Relaxed structures: La3CoBi

In La3CoBi, a fraction x of the Co atoms was replaced by Ni. Every composition used one cell of 15 atoms with 3 of these sites, and the atoms and the lattice relaxed.

La3CoBi (R-3m), relaxed in r2SCAN (VASP):
{"group": "R-3m", "cell": {"a": 7.52, "c": 9.205}, "sites": [["Bi", "3a", 0, 0, 0], ["Co", "3b", 0, 0, 0.5], ["La", "9e", 0, 0.5, 0]]}

La3CoBi (R-3m), relaxed in PBEsol (VASP):
{"group": "R-3m", "cell": {"a": 7.411, "c": 9.07}, "sites": [["Bi", "3a", 0, 0, 0], ["Co", "3b", 0, 0, 0.5], ["La", "9e", 0, 0.5, 0]]}

La9Co2NiBi3 (P-3m1), relaxed in PBEsol (VASP):
{"group": "P-3m1", "cell": {"a": 7.449, "c": 9.129}, "sites": [["Bi", "1a", 0, 0, 0], ["Bi", "2d", "1/3", "2/3", 0.3347], ["Co", "2d", "1/3", "2/3", 0.8373], ["La", "3e", 0, 0.5, 0], ["La", "6i", 0.1681, 0.3363, 0.67], ["Ni", "1b", 0, 0, 0.5]]}

La9CoNi2Bi3 (P-3m1), unstable to distortion according to a learned potential, relaxed in PBEsol (VASP):
{"group": "P-3m1", "cell": {"a": 7.497, "c": 9.197}, "sites": [["Bi", "1a", 0, 0, 0], ["Bi", "2d", "1/3", "2/3", 0.332], ["Co", "1b", 0, 0, 0.5], ["La", "3e", 0, 0.5, 0], ["La", "6i", 0.1658, 0.3316, 0.6621], ["Ni", "2d", "1/3", "2/3", 0.8299]]}

La3NiBi (R-3m), relaxed in r2SCAN (VASP):
{"group": "R-3m", "cell": {"a": 7.669, "c": 9.409}, "sites": [["Bi", "3b", 0, 0, 0.5], ["La", "9d", 0, 0.5, 0.5], ["Ni", "3a", 0, 0, 0]]}

La3NiBi (R-3m), relaxed in PBEsol (VASP):
{"group": "R-3m", "cell": {"a": 7.559, "c": 9.261}, "sites": [["Bi", "3b", 0, 0, 0.5], ["La", "9d", 0, 0.5, 0.5], ["Ni", "3a", 0, 0, 0]]}
